Relaxed structures: LaYP2

Films of LaYP2 were cut with (10-10) or (11-20) faces. Each has the bulk's composition, and bare surfaces. Indices refer to the conventional cell of the ordered crystal (R-3m). On the cubic axes of the simpler crystal in which Y and La aren't told apart, (10-10) is of the type {211} and (11-20) is of the type {110}. The in-plane lattice was held at the bulk's, and all atoms relaxed.

The (10-10) surface of LaYP2 (R-3m), 10.6 Å film, relaxed in r2SCAN:
36
Lattice="20.3588 0 0 0 4.1563 0 0 0 22.458" pbc="T T F"
P 2.383 2.078 6.579
La 6.893 2.078 6.767
P 11.59 2.078 6.776
Y 17.067 2.078 6.784
P 18.543 0 7.382
La 13.199 0 7.594
P 8.389 0 7.75
Y 3.525 0 7.828
La 0.276 2.078 8.416
P 15.279 2.078 8.674
P 5.209 2.078 8.971
Y 10.125 2.078 8.98
Y 16.949 0 9.936
P 1.838 0 9.965
P 11.731 0 10.163
La 6.847 0 10.302
P 18.581 2.078 10.92
Y 3.393 2.078 11.229
La 13.573 2.078 11.229
P 8.564 2.078 11.538
La 20.298 0 12.156
P 15.414 0 12.295
P 4.948 0 12.493
Y 10.196 0 12.523
P 1.577 2.078 13.487
Y 17.02 2.078 13.478
P 11.866 2.078 13.784
La 6.51 2.078 14.042
Y 3.262 0 14.631
P 18.756 0 14.708
La 13.946 0 14.864
P 8.602 0 15.076
Y 10.079 2.078 15.674
P 15.555 2.078 15.682
La 20.252 2.078 15.691
P 4.403 2.078 15.879

The (10-10) surface of LaYP2 (R-3m), 10.6 Å film, relaxed in PBEsol:
36
Lattice="20.0566 0 0 0 4.0953 0 0 0 22.458" pbc="T T F"
P 2.365 2.048 6.64
La 6.812 2.048 6.815
Y 16.779 2.048 6.802
P 11.361 2.048 6.856
P 18.266 0 7.43
La 13.005 0 7.663
P 8.301 0 7.815
Y 3.519 0 7.893
La 0.239 2.048 8.478
P 15.016 2.048 8.703
P 5.137 2.048 9.009
Y 9.947 2.048 9.08
Y 16.673 0 9.921
P 1.808 0 9.972
P 11.552 0 10.184
La 6.757 0 10.323
P 18.316 2.048 10.881
Y 3.343 2.048 11.229
La 13.371 2.048 11.229
P 8.426 2.048 11.577
La 19.985 0 12.135
P 15.19 0 12.274
P 4.878 0 12.486
Y 10.069 0 12.537
P 1.548 2.048 13.449
Y 16.796 2.048 13.378
P 11.726 2.048 13.755
La 6.446 2.048 13.981
Y 3.167 0 14.565
P 18.441 0 14.643
La 13.737 0 14.795
P 8.476 0 15.028
P 15.381 2.048 15.602
La 19.93 2.048 15.643
Y 9.963 2.048 15.656
P 4.32 2.048 15.818

The (11-20) surface of LaYP2 (R-3m), 10.2 Å film, relaxed in r2SCAN:
20
Lattice="7.198 0.0004 0 -2.4003 6.7869 0 0 0 21.1909" pbc="T T F"
P 1.339 1.673 6.46
La -1.2 3.393 6.48
P 3.459 5.114 6.46
Y 3.599 0 6.722
La 0 0 8.456
P 4.746 1.721 8.482
Y 2.399 3.394 8.451
P 0.052 5.066 8.482
Y 3.599 0 10.595
P 1.297 1.727 10.595
La -1.2 3.393 10.595
P 3.501 5.06 10.595
La 0 0 12.735
P 4.746 1.721 12.709
Y 2.399 3.394 12.74
P 0.052 5.066 12.709
Y 3.599 0 14.469
P 1.339 1.673 14.731
La -1.2 3.393 14.711
P 3.459 5.114 14.731

The (11-20) surface of LaYP2 (R-3m), 10.2 Å film, relaxed in PBEsol:
20
Lattice="7.0913 -0.0001 0 -2.3651 6.6874 0 0 0 21.1909" pbc="T T F"
P 1.316 1.664 6.515
La -1.183 3.344 6.542
P 3.41 5.024 6.515
Y 3.546 0 6.764
La 0 0 8.506
P 4.675 1.692 8.519
Y 2.363 3.344 8.509
P 0.051 4.995 8.519
Y 3.546 0 10.595
P 1.272 1.701 10.595
La -1.183 3.344 10.595
P 3.454 4.986 10.595
La 0 0 12.685
P 4.675 1.692 12.672
Y 2.363 3.344 12.682
P 0.051 4.995 12.672
Y 3.546 0 14.427
La -1.183 3.344 14.649
P 1.316 1.664 14.676
P 3.41 5.024 14.676
